Relaxed structures: Sc5Co4Sn

Films of Sc5Co4Sn with (110) faces were cut to different thicknesses. Each has the bulk's composition, and bare surfaces. Indices refer to the conventional cell of the ordered crystal (P4/mmm). The in-plane lattice was held at the bulk's, and all atoms relaxed.

The (110) surface of Sc5Co4Sn (P4/mmm), 4.3 Å film, spin-polarized, relaxed in PBEsol:
20
Lattice="17.0625 0 0 0 4.333 0 0 0 15.1666" pbc="T T F"
Sc 0 2.167 6.303
Sn 8.531 0 6.423
Sc 3.347 2.167 6.374
Sc 6.421 2.167 6.402
Sc 10.642 2.167 6.402
Sc 13.715 2.167 6.374
Co 4.9 0 6.917
Co 12.163 0 6.917
Co 1.61 0 7.125
Co 15.453 0 7.125
Co 1.61 2.167 8.042
Co 15.453 2.167 8.042
Co 4.9 2.167 8.25
Co 12.163 2.167 8.25
Sn 8.531 2.167 8.744
Sc 3.347 0 8.792
Sc 6.421 0 8.765
Sc 10.642 0 8.765
Sc 13.715 0 8.792
Sc 0 0 8.863

The (110) surface of Sc5Co4Sn (P4/mmm), 4.3 Å film, spin-polarized, relaxed in r2SCAN (doubtful):
20
Lattice="16.47 0 0 0 4.5457 0 0 0 15.1666" pbc="T T F"
Sn 8.235 0 5.954
Sc 0 2.273 6.135
Sc 6.532 2.273 6.414
Sc 9.938 2.273 6.414
Sc 3.368 2.273 6.47
Sc 13.102 2.273 6.47
Co 4.998 0 6.722
Co 11.472 0 6.722
Co 1.445 0 7.155
Co 15.025 0 7.155
Co 1.445 2.273 8.011
Co 15.025 2.273 8.011
Co 4.998 2.273 8.445
Co 11.472 2.273 8.445
Sc 3.368 0 8.696
Sc 13.102 0 8.696
Sc 6.532 0 8.752
Sc 9.938 0 8.752
Sc 0 0 9.031
Sn 8.235 2.273 9.212

The (110) surface of Sc5Co4Sn (P4/mmm), 6.5 Å film, spin-polarized, relaxed in PBEsol:
30
Lattice="17.0625 0 0 0 4.333 0 0 0 17.3332" pbc="T T F"
Sn 8.531 0 6.29
Sc 6.277 2.167 6.4
Sc 10.786 2.167 6.4
Sc 0 2.167 6.464
Sc 3.15 2.167 6.476
Sc 13.912 2.167 6.476
Co 1.559 0 6.699
Co 4.749 0 6.749
Co 12.314 0 6.749
Co 15.503 0 6.699
Sc 0 0 8.667
Sc 3.155 0 8.667
Sc 6.322 0 8.667
Sc 10.74 0 8.667
Sc 13.907 0 8.667
Co 1.574 2.167 8.667
Co 4.802 2.167 8.667
Sn 8.531 2.167 8.667
Co 12.261 2.167 8.667
Co 15.489 2.167 8.667
Co 1.559 0 10.634
Co 4.749 0 10.584
Co 12.314 0 10.584
Co 15.503 0 10.634
Sc 0 2.167 10.869
Sc 3.15 2.167 10.858
Sc 6.277 2.167 10.933
Sc 10.786 2.167 10.933
Sc 13.912 2.167 10.858
Sn 8.531 0 11.044

The (110) surface of Sc5Co4Sn (P4/mmm), 6.5 Å film, spin-polarized, relaxed in r2SCAN (doubtful):
30
Lattice="16.47 0 0 0 4.5457 0 0 0 17.3332" pbc="T T F"
Sn 8.235 0 6.118
Sc 6.278 2.273 6.292
Sc 10.192 2.273 6.292
Sc 0 2.273 6.504
Sc 3.167 2.273 6.495
Sc 13.303 2.273 6.495
Co 1.58 0 6.573
Co 4.765 0 6.579
Co 11.705 0 6.579
Co 14.89 0 6.573
Sc 0 0 8.667
Sc 3.168 0 8.667
Sc 6.266 0 8.667
Sc 10.204 0 8.667
Sc 13.302 0 8.667
Co 1.59 2.273 8.667
Co 4.86 2.273 8.667
Sn 8.235 2.273 8.667
Co 11.61 2.273 8.667
Co 14.88 2.273 8.667
Co 1.58 0 10.76
Co 4.765 0 10.755
Co 11.705 0 10.755
Co 14.89 0 10.76
Sc 0 2.273 10.83
Sc 3.167 2.273 10.838
Sc 13.303 2.273 10.838
Sc 6.278 2.273 11.042
Sc 10.192 2.273 11.042
Sn 8.235 0 11.215

The (110) surface of Sc5Co4Sn (P4/mmm), 8.7 Å film, spin-polarized, relaxed in PBEsol:
40
Lattice="17.0625 0 0 0 4.333 0 0 0 19.4998" pbc="T T F"
Sn 8.531 0 6.396
Sc 6.161 2.167 6.431
Sc 10.901 2.167 6.431
Sc 0 2.167 6.451
Sc 3.09 2.167 6.454
Sc 13.973 2.167 6.454
Co 1.525 0 6.725
Co 15.538 0 6.725
Co 4.663 0 6.785
Co 12.399 0 6.785
Sn 8.531 2.167 8.544
Co 1.552 2.167 8.597
Co 4.701 2.167 8.593
Co 12.362 2.167 8.593
Co 15.511 2.167 8.597
Sc 0 0 8.692
Sc 3.102 0 8.692
Sc 6.221 0 8.674
Sc 10.842 0 8.674
Sc 13.96 0 8.692
Sc 0 2.167 10.807
Sc 3.102 2.167 10.808
Sc 6.221 2.167 10.826
Sc 10.842 2.167 10.826
Sc 13.96 2.167 10.808
Co 1.552 0 10.903
Co 4.701 0 10.907
Co 12.362 0 10.907
Co 15.511 0 10.903
Sn 8.531 0 10.956
Co 4.663 2.167 12.715
Co 12.399 2.167 12.715
Co 1.525 2.167 12.775
Co 15.538 2.167 12.775
Sc 0 0 13.048
Sc 3.09 0 13.045
Sc 13.973 0 13.045
Sc 6.161 0 13.068
Sc 10.901 0 13.068
Sn 8.531 2.167 13.104

The (110) surface of Sc5Co4Sn (P4/mmm), 8.7 Å film, spin-polarized, relaxed in r2SCAN (doubtful):
40
Lattice="16.47 0 0 0 4.5457 0 0 0 19.4998" pbc="T T F"
Sn 8.235 0 5.955
Sc 6.293 2.273 6.196
Sc 10.177 2.273 6.196
Co 4.74 0 6.538
Co 11.73 0 6.538
Sc 0 2.273 6.492
Sc 3.17 2.273 6.469
Sc 13.3 2.273 6.469
Co 1.572 0 6.587
Co 14.898 0 6.587
Sc 6.273 0 8.556
Sc 10.197 0 8.556
Co 1.601 2.273 8.613
Co 4.879 2.273 8.572
Sn 8.235 2.273 8.557
Co 11.591 2.273 8.572
Co 14.869 2.273 8.613
Sc 0 0 8.674
Sc 3.18 0 8.661
Sc 13.289 0 8.661
Sc 0 2.273 10.825
Sc 3.18 2.273 10.839
Sc 13.289 2.273 10.839
Co 1.601 0 10.887
Co 4.879 0 10.928
Sn 8.235 0 10.942
Co 11.591 0 10.928
Co 14.869 0 10.887
Sc 6.273 2.273 10.944
Sc 10.197 2.273 10.944
Co 1.572 2.273 12.913
Co 14.898 2.273 12.913
Sc 0 0 13.008
Sc 3.17 0 13.031
Sc 13.3 0 13.031
Co 4.74 2.273 12.962
Co 11.73 2.273 12.962
Sc 6.293 0 13.303
Sc 10.177 0 13.303
Sn 8.235 2.273 13.545
